Computed properties of POBr3 (Aem2)

POBr3 was built from VOF3 (Pc) by replacing F by Br, then replacing V by P.

Method
VASP relaxed the cell in r2SCAN+D3(BJ), with PBE PAW potentials (O, P, Br), a 520 eV cutoff, Gaussian smearing of 0.02 eV. A copy was also relaxed with the hybrid HSE06+D3 (VASP) and rev-vdW-DF2 (VASP).

Computing times, on virtual CPUs of a shared Intel Xeon server
Method | k-points | One run
r2SCAN+D3(BJ) (VASP) | 4×3×4 | not given
r2SCAN+D3(BJ) (GPAW) | 4×3×4 | 16 min on 8 CPUs
rev-vdW-DF2 (VASP) | 4×3×4 | not given
MS1 (VASP) | 4×3×4 | not given
r2SCAN (VASP) | 4×3×4 | not given
HSE06+D3 (VASP) | 3×2×3 | not given
One run is the wall time to compute the 10-atom cell from scratch, at fixed geometry with those k-points, plus any analysis of its bands, orbitals and charges, which differs between methods. Semilocal runs correct the energies, forces and stresses of HSE06+D3 (VASP) for a coarse k-mesh, and a single run's time leaves them out.

The formation energy's elemental references include the Br2 molecule and orthorhombic P. HSE06+D3 (VASP): In tests on layered crystals, this functional mostly had a layer's own lattice within 1%, but put the layers 2 to 3% too far apart. The HSE06+D3 k-mesh is coarse, which can put its gap about 0.05 eV off.

Structure
data_POBr3
_symmetry_space_group_name_H-M 'Aem2'
_symmetry_Int_Tables_number 39
_cell_length_a 8.443
_cell_length_b 10.813
_cell_length_c 6.505
_cell_angle_alpha 90
_cell_angle_beta 90
_cell_angle_gamma 90
loop_
_atom_site_label
_atom_site_fract_x
_atom_site_fract_y
_atom_site_fract_z
O1 0.009 0.25 0.1513
Br1 0.2518 0.0886 0.3813
Br2 0.6642 0.25 0.4405
P1 0.1761 0.25 0.2064

Properties
Property | Method and value
Band gap (eV) | r2SCAN+D3(BJ) gives 3.43, HSE06+D3 gives 4.64, rev-vdW-DF2 gives 2.67
Formation energy (eV/atom) | r2SCAN+D3(BJ) gives −1.003, rev-vdW-DF2 gives −0.942
Volume per atom (Å³) | r2SCAN+D3(BJ) gives 29.69, HSE06+D3 gives 33.25, rev-vdW-DF2 gives 29.60
Harmonic-mean electron mass (m_e) | r2SCAN+D3(BJ) gives 1.455, HSE06+D3 gives 1.765, rev-vdW-DF2 gives 1.366

In r2SCAN+D3(BJ) the gap is direct; the valence edge is mainly Br p; the conduction edge is mainly Br p and P s.

Stability
At 0 K, the machine-learned potential PET-OMat-S+D3(BJ) finds it unstable against strain.